Computed properties of SrSc2S4 (Cmcm)

SrSc2S4 was modelled from SrSc2O4 (Cmcm) by replacing O by S.

We optimised the atoms and lattice with plane-wave r2SCAN in VASP, keeping the symmetry. We then ran the hybrid HSE06 (VASP) on the result. For comparison we relaxed it with PBEsol (GPAW) and the machine-learned potential MACE-MPA-0.

Computing times, on virtual CPUs of a shared Intel Xeon server
Method | k-points | One run
r2SCAN (VASP) | 8×8×2 | not given
PBEsol (GPAW) | 8×8×2 | 14 min on 8 CPUs
mBJ (VASP) | 8×8×2 | not given
rMS-RPBEl (VASP) | 8×8×2 | not given
HSE06 (VASP) | 4×4×1 | not given
MACE-MPA-0 | n/a | under 1 s on 1 CPU
One run is the wall time to compute the 14-atom cell from scratch, at fixed geometry with those k-points, plus any analysis of its bands, orbitals and charges, which differs between methods.

The formation energy's elemental references include the S8 molecule.

Property | Method and value
Band gap (eV) | r2SCAN gives 1.25, HSE06 gives 1.86, PBEsol gives 0.69
Formation energy (eV/atom) | r2SCAN gives −2.296, PBEsol gives −2.069, MACE-MPA-0 gives −1.984
Volume per atom (Å³) | r2SCAN gives 21.81, PBEsol gives 21.01, MACE-MPA-0 gives 21.89
Bulk modulus (GPa) | MACE-MPA-0 gives 67
Harmonic-mean electron mass (m_e) | r2SCAN gives 0.581, PBEsol gives 0.527
Harmonic-mean hole mass (m_e) | r2SCAN gives 0.64, PBEsol gives 0.57

In r2SCAN the gap is indirect; the valence edge is mainly S p; the conduction edge is mainly Sc d.

At 0 K, MACE-MPA-0 finds no imaginary vibration in a supercell of 56 atoms.

data_SrSc2S4
_symmetry_space_group_name_H-M 'Cmcm'
_symmetry_Int_Tables_number 63
_cell_length_a 3.812
_cell_length_b 12.415
_cell_length_c 12.904
_cell_angle_alpha 90
_cell_angle_beta 90
_cell_angle_gamma 90
loop_
_atom_site_label
_atom_site_fract_x
_atom_site_fract_y
_atom_site_fract_z
S1 0 0 0
S2 0 0.5657 0.25
S3 0 0.2678 0.1101
Sc1 0 0.635 0.0672
Sr1 0 0.1105 0.75

Sr has 6 S at 2.90 to 3.03 Å; Sc has 6 S at 2.51 to 2.68 Å.